Relaxed structures: BiAlO3

One point defect at a time was put into BiAlO3: O vacancy; Bi vacancy. The perfect cell has 40 atoms. Its lattice was held, and the atoms relaxed.

A neutral O vacancy in BiAlO3 (R3c), 40-atom cell, relaxed in PBEsol (VASP):
39
Lattice="-5.3624 3.096 -4.4162 -5.3624 -3.096 4.4162 0 6.192 4.4162" pbc="T T T"
Bi -5.359 3.142 -4.235
Bi -8.007 1.485 -2.065
Bi -2.712 1.645 -2.037
Bi -5.361 6.298 -1.93
O -6.727 3.802 -1.785
O -5.164 1.494 -1.637
O -3.89 3.851 -1.569
Al -5.393 3.1 -0.677
Bi -5.351 0.031 0.182
O -1.352 2.118 0.289
Bi -2.874 4.714 0.26
O -8.229 -0.02 0.529
O -6.697 2.33 0.493
O -5.281 4.603 0.529
O -6.561 7.213 0.512
O -3.821 6.806 0.636
O -2.977 -0.091 0.678
O -4.102 2.299 0.701
O -9.472 2.436 0.689
Al -2.58 1.583 1.46
Al -8.034 1.558 1.552
Al -5.375 6.169 1.561
Bi -5.45 3.031 2.365
O -6.561 0.735 2.581
O -2.397 3.124 2.651
O -6.777 5.589 2.718
O -5.002 -1.547 2.755
O -9.581 5.213 2.837
O -4.175 5.253 2.838
O -1.419 5.731 2.827
O -7.913 2.996 2.862
Al -5.445 -0.032 3.818
Al -2.675 4.647 3.753
Al -8.006 4.651 3.752
Bi -2.928 1.467 4.381
O -3.818 3.625 4.999
O -6.589 4.11 4.977
O -5.605 1.452 5.087
Al -5.374 3.123 5.97

A neutral Bi vacancy in BiAlO3 (R3c), 40-atom cell, relaxed in PBEsol (VASP):
{"group": "R3", "cell": {"a": 10.725, "c": 13.249}, "sites": [["Al", "3a", 0, 0, 0.2173], ["Al", "3a", 0, 0, 0.7104], ["Al", "9b", 0.0096, 0.5043, 0.2162], ["Al", "9b", 0.1673, 0.3394, 0.0509], ["Bi", "3a", 0, 0, 0.985], ["Bi", "9b", 0.0102, 0.5032, 0.484], ["Bi", "9b", 0.1664, 0.8314, 0.3227], ["O", "9b", 0.001, 0.7203, 0.4592], ["O", "9b", 0.0048, 0.7824, 0.9581], ["O", "9b", 0.0087, 0.2845, 0.953], ["O", "9b", 0.0116, 0.2366, 0.4524], ["O", "9b", 0.045, 0.1601, 0.1211], ["O", "9b", 0.0631, 0.8881, 0.6388], ["O", "9b", 0.1689, 0.0621, 0.795], ["O", "9b", 0.1737, 0.1207, 0.2866]]}
